Relaxed structures: B4P2AsSb

In B4P2AsSb, every As atom was replaced by N or Bi. Each began in the structure of B4P2AsSb, and the atoms and the lattice relaxed within its symmetry.

B4P2AsSb (P-4m2), relaxed in optB86b-vdW (VASP):
{"group": "P-4m2", "cell": {"a": 3.377, "c": 9.637}, "sites": [["As", "1a", 0, 0, 0], ["B", "2g", 0, 0.5, 0.1265], ["B", "2g", 0, 0.5, 0.6488], ["P", "2f", 0.5, 0.5, 0.2404], ["Sb", "1d", 0, 0, 0.5]]}

B4P2AsSb (P-4m2), relaxed in TPSS (VASP):
{"group": "P-4m2", "cell": {"a": 3.376, "c": 9.642}, "sites": [["As", "1a", 0, 0, 0], ["B", "2g", 0, 0.5, 0.1265], ["B", "2g", 0, 0.5, 0.6489], ["P", "2f", 0.5, 0.5, 0.2404], ["Sb", "1d", 0, 0, 0.5]]}

B4P2AsSb (P-4m2), relaxed in MS0 (VASP):
{"group": "P-4m2", "cell": {"a": 3.363, "c": 9.617}, "sites": [["As", "1a", 0, 0, 0], ["B", "2g", 0, 0.5, 0.1264], ["B", "2g", 0, 0.5, 0.649], ["P", "2f", 0.5, 0.5, 0.2403], ["Sb", "1d", 0, 0, 0.5]]}

B4P2AsSb (P-4m2), relaxed in HSE06 (our DFT code):
{"group": "P-4m2", "cell": {"a": 3.358, "c": 9.571}, "sites": [["As", "1a", 0, 0, 0], ["B", "2g", 0, 0.5, 0.126], ["B", "2g", 0, 0.5, 0.6477], ["P", "2f", 0.5, 0.5, 0.2406], ["Sb", "1d", 0, 0, 0.5]]}

B4P2AsSb (P-4m2), relaxed in HISS (our DFT code):
{"group": "P-4m2", "cell": {"a": 3.346, "c": 9.533}, "sites": [["As", "1a", 0, 0, 0], ["B", "2g", 0, 0.5, 0.1259], ["B", "2g", 0, 0.5, 0.6472], ["P", "2f", 0.5, 0.5, 0.2407], ["Sb", "1d", 0, 0, 0.5]]}

B4P2AsSb (P-4m2), relaxed in rev-vdW-DF2 (CP2K):
{"group": "P-4m2", "cell": {"a": 3.386, "c": 9.655}, "sites": [["As", "1a", 0, 0, 0], ["B", "2g", 0, 0.5, 0.1266], ["B", "2g", 0, 0.5, 0.6486], ["P", "2f", 0.5, 0.5, 0.2402], ["Sb", "1d", 0, 0, 0.5]]}

B4P2NSb (P-4m2), unstable to distortion according to a learned potential, relaxed in PBEsol (our DFT code):
{"group": "P-4m2", "cell": {"a": 3.184, "c": 9.003}, "sites": [["B", "2g", 0, 0.5, 0.0921], ["B", "2g", 0, 0.5, 0.6627], ["N", "1a", 0, 0, 0], ["P", "2f", 0.5, 0.5, 0.2178], ["Sb", "1d", 0, 0, 0.5]]}

B4P2NSb (P-4m2), unstable to distortion according to a learned potential, relaxed in TPSS (VASP):
{"group": "P-4m2", "cell": {"a": 3.205, "c": 9.059}, "sites": [["B", "2g", 0, 0.5, 0.0934], ["B", "2g", 0, 0.5, 0.6636], ["N", "1a", 0, 0, 0], ["P", "2f", 0.5, 0.5, 0.2178], ["Sb", "1d", 0, 0, 0.5]]}

B4P2NSb (P-4m2), unstable to distortion according to a learned potential, relaxed in MS0 (VASP):
{"group": "P-4m2", "cell": {"a": 3.195, "c": 9.048}, "sites": [["B", "2g", 0, 0.5, 0.0948], ["B", "2g", 0, 0.5, 0.6633], ["N", "1a", 0, 0, 0], ["P", "2f", 0.5, 0.5, 0.2183], ["Sb", "1d", 0, 0, 0.5]]}

B4P2NSb (P-4m2), unstable to distortion according to a learned potential, relaxed in HSE06 (our DFT code):
{"group": "P-4m2", "cell": {"a": 3.185, "c": 9.009}, "sites": [["B", "2g", 0, 0.5, 0.0929], ["B", "2g", 0, 0.5, 0.6616], ["N", "1a", 0, 0, 0], ["P", "2f", 0.5, 0.5, 0.2186], ["Sb", "1d", 0, 0, 0.5]]}

B4P2NSb (P-4m2), unstable to distortion according to a learned potential, relaxed in HISS (our DFT code):
{"group": "P-4m2", "cell": {"a": 3.173, "c": 8.974}, "sites": [["B", "2g", 0, 0.5, 0.093], ["B", "2g", 0, 0.5, 0.6611], ["N", "1a", 0, 0, 0], ["P", "2f", 0.5, 0.5, 0.219], ["Sb", "1d", 0, 0, 0.5]]}

B4P2NSb (P-4m2), unstable to distortion according to a learned potential, relaxed in rev-vdW-DF2 (CP2K):
{"group": "P-4m2", "cell": {"a": 3.214, "c": 9.072}, "sites": [["B", "2g", 0, 0.5, 0.0938], ["B", "2g", 0, 0.5, 0.6632], ["N", "1a", 0, 0, 0], ["P", "2f", 0.5, 0.5, 0.2177], ["Sb", "1d", 0, 0, 0.5]]}

B4P2BiSb (P-4m2), relaxed in PBEsol (our DFT code):
{"group": "P-4m2", "cell": {"a": 3.456, "c": 9.965}, "sites": [["B", "2g", 0, 0.5, 0.1509], ["B", "2g", 0, 0.5, 0.6395], ["Bi", "1a", 0, 0, 0], ["P", "2f", 0.5, 0.5, 0.2545], ["Sb", "1d", 0, 0, 0.5]]}

B4P2BiSb (P-4m2), relaxed in optB86b-vdW (VASP):
{"group": "P-4m2", "cell": {"a": 3.477, "c": 10.043}, "sites": [["B", "2g", 0, 0.5, 0.1507], ["B", "2g", 0, 0.5, 0.6399], ["Bi", "1a", 0, 0, 0], ["P", "2f", 0.5, 0.5, 0.2542], ["Sb", "1d", 0, 0, 0.5]]}

B4P2BiSb (P-4m2), relaxed in TPSS (VASP):
{"group": "P-4m2", "cell": {"a": 3.478, "c": 10.062}, "sites": [["B", "2g", 0, 0.5, 0.1515], ["B", "2g", 0, 0.5, 0.6397], ["Bi", "1a", 0, 0, 0], ["P", "2f", 0.5, 0.5, 0.2545], ["Sb", "1d", 0, 0, 0.5]]}

B4P2BiSb (P-4m2), relaxed in MS0 (VASP):
{"group": "P-4m2", "cell": {"a": 3.461, "c": 10.026}, "sites": [["B", "2g", 0, 0.5, 0.1506], ["B", "2g", 0, 0.5, 0.6402], ["Bi", "1a", 0, 0, 0], ["P", "2f", 0.5, 0.5, 0.2539], ["Sb", "1d", 0, 0, 0.5]]}

B4P2BiSb (P-4m2), relaxed in HSE06 (our DFT code):
{"group": "P-4m2", "cell": {"a": 3.46, "c": 9.967}, "sites": [["B", "2g", 0, 0.5, 0.1497], ["B", "2g", 0, 0.5, 0.639], ["Bi", "1a", 0, 0, 0], ["P", "2f", 0.5, 0.5, 0.2542], ["Sb", "1d", 0, 0, 0.5]]}

B4P2BiSb (P-4m2), relaxed in HISS (our DFT code):
{"group": "P-4m2", "cell": {"a": 3.448, "c": 9.923}, "sites": [["B", "2g", 0, 0.5, 0.149], ["B", "2g", 0, 0.5, 0.6387], ["Bi", "1a", 0, 0, 0], ["P", "2f", 0.5, 0.5, 0.2541], ["Sb", "1d", 0, 0, 0.5]]}

B4P2BiSb (P-4m2), relaxed in rev-vdW-DF2 (CP2K):
{"group": "P-4m2", "cell": {"a": 3.498, "c": 10.08}, "sites": [["B", "2g", 0, 0.5, 0.151], ["B", "2g", 0, 0.5, 0.6392], ["Bi", "1a", 0, 0, 0], ["P", "2f", 0.5, 0.5, 0.2546], ["Sb", "1d", 0, 0, 0.5]]}
